Relaxed structures: ScSbSeSTe

Biaxial strain was applied to a sheet of ScSbSeSTe in its plane. Positive strain is tensile. Only the atoms relaxed in the strained cells.

A sheet of ScSbSeSTe, -1% biaxial strain in its plane, relaxed in PBE (VASP):
10
Lattice="-5.9944 3.4609 0 -1.9983 -3.4611 0 0 0 19.6962" pbc="T T F"
Se -5.991 1.152 6.381
S -2.002 1.156 6.572
Sb -2.022 -1.14 7.936
Sb -3.971 2.292 7.913
Te -3.999 0.002 10.096
Te -5.987 3.457 10.054
Sc -1.967 1.136 12.068
Sc -6.029 1.174 12.063
S -2 -1.153 13.121
Se -3.995 2.307 13.3

A sheet of ScSbSeSTe, +1% biaxial strain in its plane, relaxed in PBE (VASP):
10
Lattice="-6.1155 3.5308 0 -2.0387 -3.5311 0 0 0 19.6962" pbc="T T F"
Se -6.11 1.173 6.453
S -2.045 1.181 6.638
Sb -4.046 2.336 7.938
Sb -2.068 -1.16 7.961
Te -6.11 3.527 10.05
Te -4.079 0.001 10.099
Sc -6.156 1.2 12.042
Sc -2.002 1.156 12.048
S -2.04 -1.176 13.052
Se -4.076 2.353 13.223

A sheet of ScSbSeSTe, +2% biaxial strain in its plane, relaxed in PBE (VASP):
10
Lattice="-6.1761 3.5658 0 -2.0588 -3.566 0 0 0 19.6962" pbc="T T F"
Se -6.167 1.183 6.488
S -2.068 1.194 6.671
Sb -4.083 2.357 7.949
Sb -2.092 -1.169 7.973
Te -6.172 3.563 10.048
Te -4.117 0 10.1
Sc -6.22 1.214 12.032
Sc -2.019 1.165 12.038
S -2.06 -1.188 13.02
Se -4.117 2.377 13.184
